Crystal record: Sr3CoAlO6 (R-3c)

The starting structure is that of Ca3RhFeO6 (R-3c), with Rh replaced by Co, Ca replaced by Sr, and Fe replaced by Al.

Method
VASP relaxed the atoms and the lattice in PBE+U, with PBE PAW potentials (O, Al, Co, Sr_sv), a 520 eV cutoff, Gaussian smearing of 0.05 eV, U = 3.32 eV on Co d and 4×4×4 k-points along the computed cell's own vectors. r2SCAN was run once at that geometry, with no U, from the same starting spins. The spins are collinear and spin–orbit coupling is left out, so no moment has an orbital part. An atom's moment is the part within a sphere round it, so the atoms' moments needn't add up to the cell's.

Computing times, on virtual CPUs of a shared server
Method | k-points | Work | Runs | Total CPU time
PBE+U (VASP) | 4×4×4 | 1 cell of 22 atoms, relaxed | 9 | 4 h
r2SCAN (VASP) | 4×4×4 | 1 cell of 22 atoms, fixed geometry | 1 | 30 min
A total includes any relaxation, mostly from another method's geometry, and further runs for band edges, spin states, other properties or references, whose cells and meshes can differ.

The PBE+U formation energy is against the pure elements, each relaxed by the same method but with no U on Co. It includes the fitted corrections of Wang et al. (2021) that the Materials Project uses: −0.687 eV for each O and −1.638 eV for each Co. In a test on known compounds, such values lay typically 0.05 eV per atom from measured enthalpies, and over 0.18 in one case of ten. It doesn't show whether the crystal is stable against other compounds.

Structure
The crystal is trigonal, R-3c (No. 167, hexagonal axes), with a = 9.596 Å, c = 10.504 Å. These and the sites are of the conventional cell, and the computed one has 22 atoms.

Element | Site | Position | Spin moment in PBE+U (μB) | Spin moment in r2SCAN (μB)
O | 36f | 0.1635, 0.0219, 0.1214 | 0.00 | 0.00
Al | 6a | 0, 0, 1/4 | 0.00 | 0.00
Co | 6b | 0, 0, 0 | 0.00 | 0.00
Sr | 18e | 0, 0.3714, 1/4 | 0.00 | 0.00

Results
Property | Method and value
Net spin moment of the 22-atom cell | PBE+U gives 0.00 μB, r2SCAN gives 0.00 μB
Formation energy | PBE+U gives −2.800 eV/atom
Volume | PBE+U gives 12.69 Å³ per atom

In PBE+U the state given has no atom with a moment of 0.1 μB or more, and a gap at the computed k-points. Its spins started with sizes of 0.6 μB on Co. The crystal was first relaxed from a start with parallel spins, and one other pattern of signs was then tried at that geometry. That ended with much the same moments as the first. An order that wasn't tried may lie lower. The same was done from high starting moments on Co, which ended 80 meV per atom higher, with up to 3.0 μB on Co. The relaxation kept the symmetry of the atoms and their starting spins. Any distortions of under 0.02 Å were then averaged out.